Relaxed structures: Sn5CdO6

Biaxial strain was applied to Sn5CdO6 in the (001) plane. Positive strain is tensile. Indices refer to the conventional cell of the ordered crystal (Pmm2). On the tetragonal axes of the simpler crystal in which Cd and Sn aren't told apart, (001) is of the type {001}. The atoms and the rest of the lattice relaxed, so that the only stress is the imposed one.

Sn5CdO6 (Pmm2), -1% biaxial strain in the (001) plane, relaxed in PBE+D3(BJ) (VASP):
{"group": "Pmm2", "cell": {"a": 3.817, "b": 11.289, "c": 4.693}, "sites": [["Cd", "1d", 0.5, 0.5, 0.725], ["O", "1b", 0, 0.5, 0.9785], ["O", "1c", 0.5, 0, 0.0197], ["O", "2g", 0, 0.1657, 0.0081], ["O", "2h", 0.5, 0.3257, 0.0049], ["Sn", "1a", 0, 0, 0.2657], ["Sn", "2g", 0, 0.3409, 0.231], ["Sn", "2h", 0.5, 0.1644, 0.7616]]}

Sn5CdO6 (Pmm2), -0.5% biaxial strain in the (001) plane, relaxed in PBE+D3(BJ) (VASP):
{"group": "Pmm2", "cell": {"a": 3.836, "b": 11.346, "c": 4.681}, "sites": [["Cd", "1d", 0.5, 0.5, 0.7283], ["O", "1b", 0, 0.5, 0.9788], ["O", "1c", 0.5, 0, 0.0194], ["O", "2g", 0, 0.1658, 0.0076], ["O", "2h", 0.5, 0.3256, 0.0045], ["Sn", "1a", 0, 0, 0.2649], ["Sn", "2g", 0, 0.3404, 0.2304], ["Sn", "2h", 0.5, 0.1643, 0.7617]]}

Sn5CdO6 (Pmm2), +0.5% biaxial strain in the (001) plane, relaxed in PBE+D3(BJ) (VASP):
{"group": "Pmm2", "cell": {"a": 3.874, "b": 11.46, "c": 4.661}, "sites": [["Cd", "1d", 0.5, 0.5, 0.7371], ["O", "1b", 0, 0.5, 0.9797], ["O", "1c", 0.5, 0, 0.018], ["O", "2g", 0, 0.1659, 0.0064], ["O", "2h", 0.5, 0.3253, 0.004], ["Sn", "1a", 0, 0, 0.2625], ["Sn", "2g", 0, 0.3392, 0.2294], ["Sn", "2h", 0.5, 0.1641, 0.7616]]}

Sn5CdO6 (Pmm2), +1% biaxial strain in the (001) plane, relaxed in PBE+D3(BJ) (VASP):
{"group": "Pmm2", "cell": {"a": 3.894, "b": 11.517, "c": 4.651}, "sites": [["Cd", "1d", 0.5, 0.5, 0.743], ["O", "1b", 0, 0.5, 0.9805], ["O", "1c", 0.5, 0, 0.0167], ["O", "2g", 0, 0.1661, 0.0055], ["O", "2h", 0.5, 0.3253, 0.0039], ["Sn", "1a", 0, 0, 0.2609], ["Sn", "2g", 0, 0.3383, 0.2288], ["Sn", "2h", 0.5, 0.164, 0.7612]]}

Sn5CdO6 (Pmm2), +1% biaxial strain in the (001) plane, other dimensions held, relaxed in PBE+D3(BJ) (VASP):
{"group": "Pmm2", "cell": {"a": 3.894, "b": 11.517, "c": 4.671}, "sites": [["Cd", "1d", 0.5, 0.5, 0.7443], ["O", "1b", 0, 0.5, 0.9806], ["O", "1c", 0.5, 0, 0.0167], ["O", "2g", 0, 0.1661, 0.0054], ["O", "2h", 0.5, 0.3253, 0.0039], ["Sn", "1a", 0, 0, 0.2601], ["Sn", "2g", 0, 0.3383, 0.228], ["Sn", "2h", 0.5, 0.1639, 0.7619]]}
